Trigonal PbGeSeTe from first principles

This crystal was modelled from SnGeSeTe (R3m; itself made from GeTe by substitution) by replacing Sn by Pb.

Method
PBEsol: plane-wave DFT (VASP), gave the structure
B3LYP: hybrid DFT (VASP), at the PBEsol geometry
MACE-MPA-0: machine-learned potential, relaxed for itself
SCAN: meta-GGA DFT (VASP), at the PBEsol geometry

Computing times, on virtual CPUs of a shared server
Method | k-points | One run
PBEsol (VASP) | 10×10×10 | 1.8 min on 1 CPU
SCAN (VASP) | 10×10×10 | 3.6 min on 2 CPUs
B3LYP (VASP) | 6×6×6 | 3.4 min on 6 CPUs
MACE-MPA-0 | n/a | under 1 s on 1 CPU
One run is the wall time to compute the 4-atom cell from scratch, at fixed geometry with those k-points, plus any analysis of its bands, orbitals and charges, which differs between methods.

Spin-orbit coupling is left out of the properties listed below, though the crystal holds Pb and Te.

Structure
The crystal is trigonal (R3m). Its primitive cell in extended XYZ format, in Å:
4
Lattice="2.113 -3.6599 0 4.226 0 0 -2.113 1.22 7.0572" pbc="T T T"
Ge 2.113 -1.22 3.568
Se 0 0 5.196
Pb 4.226 -2.44 6.848
Te 4.226 -2.44 2.03

Ge has 3 Se at 2.93 and 3 Te at 2.88 Å.

Properties
Property | Method and value
Band gap (eV) | PBEsol gives 0.40, B3LYP gives 1.27, SCAN gives 0.56
Formation energy (eV/atom) | PBEsol gives −0.289, MACE-MPA-0 gives −0.319
Volume per atom (Å³) | PBEsol gives 27.29, MACE-MPA-0 gives 29.38
Bulk modulus (GPa) | MACE-MPA-0 gives 30
Harmonic-mean electron mass (m_e) | PBEsol gives 0.143, SCAN gives 0.152
Harmonic-mean hole mass (m_e) | PBEsol gives 0.11

In PBEsol the gap is direct; the valence edge is mainly Se p, Te p and Ge s.

Stability
At 0 K, MACE-MPA-0 finds no imaginary vibration in a supercell of 16 atoms.